Relaxed structures from a DFT study of Ru on Al's site in AlAs (F-43m)

They can include metastable forms, forms that only their symmetry keeps from distorting, and reference structures, such as a clean host or a free molecule. Many lattices were held, and may come from another functional.

A supercell with the defect (31 Al, 32 As and 1 Ru atoms, charge +1), relaxed in r2SCAN:
64
Lattice="0 11.3537 0 -11.3537 0 0 0 0 11.3537" pbc="T T T"
Al -2.842 2.841 0.032
Al -5.677 5.676 0
Al 0 5.675 0
Al -8.511 8.51 0.032
Al -5.677 11.352 0
Ru 0 11.352 0
As -9.974 1.378 1.38
As -4.268 1.419 1.42
As -7.104 4.248 1.42
As -1.421 4.266 1.42
As -9.933 7.084 1.42
As -4.25 7.103 1.421
As -7.086 9.932 1.421
As -1.379 9.973 1.379
Al -2.842 0.031 2.842
Al -5.68 2.84 2.841
Al -0.032 2.841 2.842
Al -8.512 5.673 2.841
Al -2.841 5.678 2.841
Al -11.321 8.51 2.842
Al -5.674 8.511 2.841
Al -8.512 11.32 2.842
As -7.104 1.419 4.25
As -9.933 4.248 4.25
As -1.421 7.103 4.25
As -4.25 9.932 4.25
As -1.42 1.419 4.268
As -4.259 4.257 4.259
As -7.095 7.093 4.259
As -9.933 9.932 4.268
Al -8.513 2.84 5.674
Al -2.841 2.84 5.68
Al -5.677 5.675 5.677
Al 0 5.676 5.677
Al -8.512 8.511 5.68
Al -2.842 8.511 5.674
Al -5.677 11.352 5.677
Al 0 11.352 5.677
As -9.933 1.419 7.086
As -4.25 1.419 7.104
As -1.421 4.248 7.104
As -7.095 4.257 7.095
As -9.933 7.103 7.104
As -4.259 7.093 7.095
As -7.104 9.932 7.104
As -1.421 9.932 7.086
Al -8.511 0.031 8.511
Al -11.322 2.841 8.511
Al -5.674 2.84 8.512
Al -8.512 5.678 8.512
Al -2.841 5.673 8.512
Al -5.68 8.511 8.512
Al -0.032 8.51 8.511
Al -2.842 11.32 8.511
As -7.086 1.419 9.933
As -4.25 4.248 9.933
As -9.933 4.266 9.933
As -7.104 7.103 9.933
As -1.421 7.084 9.933
As -4.268 9.932 9.933
As -1.38 1.378 9.974
As -9.974 9.973 9.974
Al -8.511 2.841 11.321
Al -2.842 8.51 11.321

A supercell with the defect (107 Al, 108 As and 1 Ru atoms, charge +1), relaxed in r2SCAN:
216
Lattice="0 17.0306 0 -17.0306 0 0 0 0 17.0306" pbc="T T T"
Al -11.342 0 0
Al -5.689 0 0
Al -8.515 2.84 0
Al -2.844 2.843 0.035
Al -5.673 5.673 0.005
Al 0 5.688 0
Al -14.19 8.515 0
Al -8.515 8.516 0.001
Al -2.84 8.515 0
Al 0 11.342 0
Al -11.358 11.358 0.005
Al -14.188 14.187 0.035
Al -8.515 14.19 0
As -15.651 1.379 1.382
As -9.932 1.419 1.42
As -4.272 1.421 1.422
As -12.785 4.246 1.42
As -7.098 4.258 1.419
As -1.421 4.271 1.421
As -15.611 7.099 1.42
As -9.939 7.092 1.417
As -4.259 7.098 1.419
As -12.772 9.933 1.419
As -7.091 9.939 1.417
As -1.42 9.931 1.42
As -15.61 12.759 1.422
As -9.933 12.772 1.419
As -4.244 12.787 1.42
As -12.759 15.609 1.421
As -7.099 15.611 1.42
As -1.373 15.657 1.373
Al -8.515 0 2.84
Al -2.84 0.034 2.84
Al -11.352 2.836 2.835
Al -5.686 2.846 2.846
Al -0.035 2.843 2.844
Al -14.195 5.678 2.835
Al -8.517 5.679 2.839
Al -2.846 5.686 2.846
Al -11.352 8.513 2.839
Al -5.678 8.518 2.839
Al 0 8.515 2.84
Al -14.185 11.344 2.846
Al -8.513 11.353 2.839
Al -2.835 11.354 2.835
Al -16.997 14.191 2.84
Al -11.344 14.184 2.846
Al -5.677 14.195 2.835
Al -14.188 16.996 2.844
As -12.785 1.421 4.246
As -15.61 4.246 4.246
As -1.42 12.787 4.244
As -4.244 15.611 4.244
As -7.098 1.418 4.259
As -1.422 1.421 4.272
As -9.937 4.256 4.256
As -4.26 4.259 4.26
As -12.775 7.093 4.256
As -7.097 7.097 4.257
As -1.419 7.098 4.259
As -15.612 9.933 4.259
As -9.933 9.934 4.257
As -4.256 9.938 4.256
As -12.772 12.771 4.26
As -7.093 12.775 4.256
As -15.61 15.609 4.272
As -9.933 15.611 4.259
Al -5.671 0.003 5.671
Al 0 0 5.689
Al -14.195 2.836 5.679
Al -8.517 2.839 5.678
Al -2.846 2.846 5.686
Al -11.354 5.677 5.677
Al -5.679 5.68 5.679
Al -0.005 5.673 5.673
Al -14.192 8.514 5.678
Al -8.515 8.515 5.678
Al -2.839 8.518 5.678
Al -17.027 11.36 5.671
Al -11.351 11.351 5.679
Al -5.676 11.354 5.676
Al -14.185 14.184 5.686
Al -8.513 14.192 5.678
Al -2.835 14.195 5.677
Al -11.358 17.025 5.673
As -15.611 1.419 7.099
As -9.939 1.418 7.092
As -4.259 1.418 7.098
As -12.775 4.256 7.094
As -7.097 4.257 7.097
As -1.419 4.258 7.098
As -15.612 7.092 7.092
As -9.935 7.095 7.096
As -4.257 7.097 7.097
As -12.773 9.934 7.097
As -7.095 9.935 7.095
As -1.417 9.939 7.091
As -15.612 12.772 7.098
As -9.933 12.774 7.097
As -4.256 12.775 7.093
As -12.772 15.611 7.098
As -7.091 15.613 7.091
As -1.42 15.611 7.099
Al -14.19 0 8.515
Al -8.515 -0.001 8.515
Al -2.84 0 8.515
Al -11.353 2.839 8.514
Al -5.678 2.839 8.517
Al 0 2.84 8.515
Al -14.192 5.678 8.514
Al -8.515 5.678 8.515
Al -2.839 5.679 8.517
Al -11.353 8.515 8.515
Al -5.678 8.515 8.515
Al -0.001 8.516 8.515
Al -14.192 11.353 8.517
Al -8.515 11.353 8.515
Al -2.839 11.353 8.513
Al -11.352 14.192 8.517
Al -5.678 14.192 8.513
Al 0 14.19 8.515
As -12.772 1.419 9.934
As -7.092 1.418 9.939
As -1.42 1.419 9.932
As -15.612 4.258 9.934
As -9.934 4.257 9.934
As -4.256 4.256 9.937
As -12.774 7.097 9.934
As -7.096 7.095 9.935
As -1.417 7.092 9.939
As -15.612 9.938 9.939
As -9.935 9.935 9.935
As -4.257 9.934 9.933
As -12.775 12.775 9.937
As -7.097 12.774 9.933
As -1.419 12.772 9.933
As -15.611 15.611 9.932
As -9.939 15.614 9.939
As -4.259 15.611 9.933
Al 0 0 11.342
Al -14.185 2.846 11.345
Al -2.846 14.184 11.344
Al -11.358 0.004 11.358
Al -8.514 2.839 11.353
Al -2.835 2.836 11.352
Al -17.027 5.673 11.358
Al -11.351 5.679 11.351
Al -5.677 5.677 11.354
Al -14.192 8.516 11.353
Al -8.515 8.515 11.353
Al -2.839 8.513 11.352
Al -11.354 11.354 11.354
Al -5.679 11.351 11.351
Al -0.005 11.358 11.358
Al -14.195 14.196 11.352
Al -8.517 14.192 11.352
Al -5.673 17.025 11.358
As -15.61 1.421 12.761
As -9.934 1.419 12.772
As -4.246 1.421 12.785
As -1.42 4.246 12.785
As -12.772 4.259 12.772
As -7.094 4.256 12.775
As -15.612 7.097 12.772
As -9.934 7.097 12.774
As -4.256 7.093 12.775
As -12.775 9.937 12.775
As -7.097 9.934 12.773
As -1.419 9.933 12.772
As -15.61 12.784 12.785
As -9.937 12.775 12.775
As -4.26 12.771 12.772
As -12.785 15.61 12.785
As -7.098 15.611 12.772
As -1.421 15.609 12.759
Al -14.188 0.032 14.188
Al -8.515 0 14.19
Al -16.999 2.842 14.188
Al -11.345 2.846 14.185
Al -5.679 2.836 14.195
Al -14.185 5.685 14.185
Al -8.514 5.678 14.192
Al -2.835 5.678 14.195
Al -11.353 8.516 14.192
Al -5.678 8.514 14.192
Al 0 8.515 14.19
Al -2.846 11.344 14.185
Al -14.195 11.352 14.195
Al -8.517 11.353 14.192
Al -11.352 14.196 14.195
Al -5.686 14.184 14.185
Al -0.035 14.187 14.188
Al -2.844 16.996 14.188
As -12.761 1.421 15.61
As -7.099 1.419 15.611
As -4.246 4.246 15.61
As -15.61 4.27 15.61
As -9.934 4.258 15.612
As -12.772 7.097 15.612
As -7.092 7.092 15.612
As -1.42 7.099 15.611
As -15.611 9.931 15.611
As -9.939 9.938 15.612
As -4.259 9.933 15.612
As -12.785 12.784 15.61
As -7.098 12.772 15.612
As -1.422 12.759 15.61
As -9.932 15.611 15.611
As -4.272 15.609 15.61
As -1.382 1.379 15.651
As -15.651 15.648 15.651
Ru -17.025 0.005 17.025
Al -14.188 2.842 16.999
Al -11.358 5.673 17.027
Al -5.671 11.36 17.027
Al -2.84 14.191 16.997

A supercell with the defect (31 Al, 32 As and 1 Ru atoms, charge +1), relaxed in HSE06 with r2SCAN's correction to the forces for the k-mesh:
64
Lattice="0 11.3524 0 -11.3524 0 0 0 0 11.3524" pbc="T T T"
Al -5.676 0 0
Al -2.841 2.841 0.034
Al 0 5.677 0
Al -8.511 8.512 0.034
As -9.976 1.377 1.377
As -4.268 1.419 1.421
As -7.104 4.248 1.42
As -1.421 4.267 1.421
As -9.933 7.084 1.421
As -4.249 7.103 1.42
As -7.085 9.931 1.421
As -1.376 9.976 1.376
Al -2.841 0.032 2.84
Al -5.679 2.842 2.841
Al -0.034 2.841 2.841
Al -8.511 5.673 2.841
Al -2.841 5.68 2.841
Al -11.32 8.512 2.84
Al -5.673 8.511 2.841
Al -8.511 11.319 2.841
As -7.105 1.419 4.248
As -9.933 4.247 4.248
As -1.42 7.103 4.249
As -4.249 9.932 4.249
As -1.421 1.419 4.268
As -4.259 4.257 4.259
As -7.095 7.093 4.259
As -9.933 9.931 4.268
Al -5.676 0.002 5.676
Al 0 0 5.676
Al -8.511 2.842 5.672
Al -2.841 2.842 5.679
Al -11.351 5.677 5.676
Al -5.676 5.676 5.676
Al -8.511 8.512 5.679
Al -2.841 8.511 5.673
As -9.932 1.42 7.085
As -4.248 1.419 7.105
As -1.42 4.248 7.104
As -7.095 4.257 7.095
As -9.933 7.104 7.105
As -4.259 7.093 7.095
As -7.104 9.933 7.104
As -1.421 9.931 7.085
Al -8.51 0.034 8.51
Al -11.319 2.842 8.51
Al -5.672 2.842 8.511
Al -8.511 5.68 8.511
Al -2.841 5.673 8.511
Al -5.679 8.512 8.511
Al -0.034 8.512 8.511
Al -2.841 11.319 8.511
As -7.085 1.42 9.932
As -4.248 4.247 9.933
As -9.932 4.267 9.932
As -7.105 7.104 9.933
As -1.421 7.084 9.933
As -4.268 9.931 9.933
As -1.377 1.377 9.976
As -9.976 9.975 9.976
Al -8.51 2.842 11.319
Al -2.841 8.512 11.32
Ru -11.351 0.001 11.351
Al -5.676 5.677 11.351

A supercell with the defect (31 Al, 32 As and 1 Ru atoms, charge +1), relaxed in PBEsol with r2SCAN's correction to the forces for the k-mesh:
64
Lattice="0 11.3638 0 -11.3638 0 0 0 0 11.3638" pbc="T T T"
Al -2.839 2.842 0.03
Al -5.681 5.683 0.001
Al -8.522 8.524 0.03
Ru -0.002 11.362 0.002
As -9.997 1.367 1.367
As -4.272 1.421 1.421
As -7.113 4.251 1.423
As -1.421 4.272 1.421
As -9.942 7.092 1.421
As -4.252 7.112 1.422
As -7.092 9.943 1.421
As -1.37 9.994 1.37
Al -2.841 0.033 2.841
Al -5.684 2.843 2.843
Al -0.03 2.842 2.839
Al -8.52 5.68 2.844
Al -2.843 5.685 2.843
Al -11.33 8.523 2.841
Al -5.679 8.521 2.843
Al -8.522 11.334 2.839
As -7.112 1.421 4.253
As -1.421 1.421 4.272
As -9.943 4.252 4.253
As -4.263 4.262 4.263
As -7.102 7.101 4.263
As -1.422 7.112 4.252
As -9.942 9.943 4.272
As -4.252 9.942 4.252
Al -11.363 0.001 5.681
Al -8.52 2.844 5.679
Al -2.844 2.844 5.684
Al -5.681 5.682 5.681
Al -0.001 5.683 5.681
Al -8.52 8.52 5.684
Al -2.843 8.521 5.679
Al -5.681 11.363 5.681
As -9.943 1.421 7.093
As -4.253 1.421 7.112
As -7.102 4.262 7.102
As -1.423 4.251 7.113
As -9.943 7.111 7.112
As -4.263 7.101 7.102
As -7.113 9.941 7.113
As -1.421 9.943 7.092
Al -8.522 0.031 8.522
Al -11.333 2.841 8.522
Al -5.679 2.844 8.52
Al -8.52 5.684 8.52
Al -2.844 5.68 8.52
Al -5.684 8.52 8.52
Al -0.03 8.524 8.522
Al -2.839 11.334 8.522
As -7.093 1.421 9.943
As -9.943 4.271 9.943
As -4.253 4.252 9.943
As -7.112 7.111 9.943
As -1.421 7.092 9.942
As -4.272 9.943 9.942
As -1.367 1.367 9.997
As -9.997 9.997 9.997
Al -8.522 2.842 11.333
Al -2.841 8.523 11.33
Al -5.681 0.001 11.363
Al -11.363 5.682 11.363
